Relaxed structures: TiW2

Films of TiW2 with (11-20) faces were cut to different thicknesses. Each has the bulk's composition, and bare surfaces. Indices refer to the conventional cell of the ordered crystal (P-3m1). On the cubic axes of the simpler crystal in which Ti and W aren't told apart, (11-20) is of the type {110}. The in-plane lattice was held at the bulk's, and all atoms relaxed.

The (11-20) surface of TiW2 (P-3m1), 4.4 Å film, relaxed in PBEsol (Quantum ESPRESSO):
6
Lattice="2.7485 0 0 0 7.6822 0 0 0 15.2178" pbc="T T F"
Ti 0 3.841 6.484
W 0.944 1.248 6.641
W 1.804 6.434 6.641
W 1.804 2.593 8.577
W 0.944 5.089 8.577
Ti 0 0 8.734

The (11-20) surface of TiW2 (P-3m1), 6.7 Å film, relaxed in PBEsol (Quantum ESPRESSO):
9
Lattice="2.7485 0 0 0 7.6822 0 0 0 17.4356" pbc="T T F"
Ti 0 3.841 6.457
W 0.946 1.277 6.594
W 1.803 6.405 6.594
Ti 0 0 8.718
W 1.801 2.566 8.718
W 0.948 5.116 8.718
W 0.946 1.277 10.841
W 1.803 6.405 10.841
Ti 0 3.841 10.979

The (11-20) surface of TiW2 (P-3m1), 8.9 Å film, relaxed in PBEsol (Quantum ESPRESSO):
12
Lattice="2.7485 0 0 0 7.6822 0 0 0 19.6533" pbc="T T F"
Ti 0 3.841 6.461
W 0.953 1.273 6.62
W 1.795 6.41 6.62
Ti 0 0 8.726
W 1.798 2.566 8.703
W 0.951 5.117 8.703
Ti 0 3.841 10.927
W 0.951 1.276 10.951
W 1.798 6.407 10.951
W 1.795 2.569 13.033
W 0.953 5.114 13.033
Ti 0 0 13.192

The (11-20) surface of TiW2 (P-3m1), 11.1 Å film, relaxed in PBEsol (Quantum ESPRESSO):
15
Lattice="2.7485 0 0 0 7.6822 0 0 0 21.8711" pbc="T T F"
Ti 0 3.841 6.458
W 0.951 1.271 6.615
W 1.797 6.411 6.615
Ti 0 0 8.718
W 1.796 2.567 8.712
W 0.953 5.115 8.712
W 0.955 1.283 10.936
Ti 0 3.841 10.936
W 1.793 6.4 10.936
Ti 0 0 13.153
W 1.796 2.567 13.159
W 0.953 5.115 13.159
W 0.951 1.271 15.256
W 1.797 6.411 15.256
Ti 0 3.841 15.413
